MoNbCN (Pm)

MoNbCN was modelled from TaNbCN (Pm; itself made from NbN by substitution) by replacing Ta by Mo.

How was it computed?
The geometry is from r2SCAN (VASP, 520 eV cutoff) under symmetry constraints. Values from PBEsol (Quantum ESPRESSO) and LDA (VASP) follow a separate relaxation.

Computing times, on virtual CPUs of a shared server
Method | k-points | One run
r2SCAN (VASP) | 6×11×6 | not given
r2SCAN (GPAW) | 6×11×6 | 3.8 min on 8 CPUs
PBEsol (Quantum ESPRESSO) | 6×11×6 | not given
LDA (VASP) | 6×11×6 | not given
r2SCAN+rVV10 (VASP) | 6×11×6 | not given
One run is the wall time to compute the 8-atom cell from scratch, at fixed geometry with those k-points, plus any analysis of its bands, orbitals and charges, which differs between methods.

The cell's proportions changed by 87% as it relaxed. The density of states is a broadened average over interpolated bands, and can be 20% or more from the value at the Fermi level itself. The formation energy's elemental references include diamond-cubic C.

What does the calculation predict?
Method | Formation energy (eV/atom) | Volume per atom (Å³) | Density of states at E_F (states/eV per atom)
r2SCAN | −0.598 | 10.65 | 0.47
PBEsol | −0.619 | 10.43 | 0.54
LDA | −0.723 | 10.27 | 0.54

It has no band gap in r2SCAN, and the states at the Fermi level are mainly Mo d and Nb d. The machine-learned potential MACE-MPA-0 has no result, as it relaxes the parent to another structure.

Where are the atoms?
The crystal is monoclinic (Pm). Its primitive cell in fractional coordinates:
a, b, c = 5.188, 2.991, 6.505 Å; α, β, γ = 90°, 57.58°, 90°
C 0.421 0 0.3081
C 0.917 0.5 0.3203
N 0.2478 0.5 0.8251
N 0.7519 0 0.8118
Nb 0.1069 0.5 0.5556
Nb 0.7432 0.5 0.0759
Mo 0.2427 0 0.0774
Mo 0.5695 0 0.5656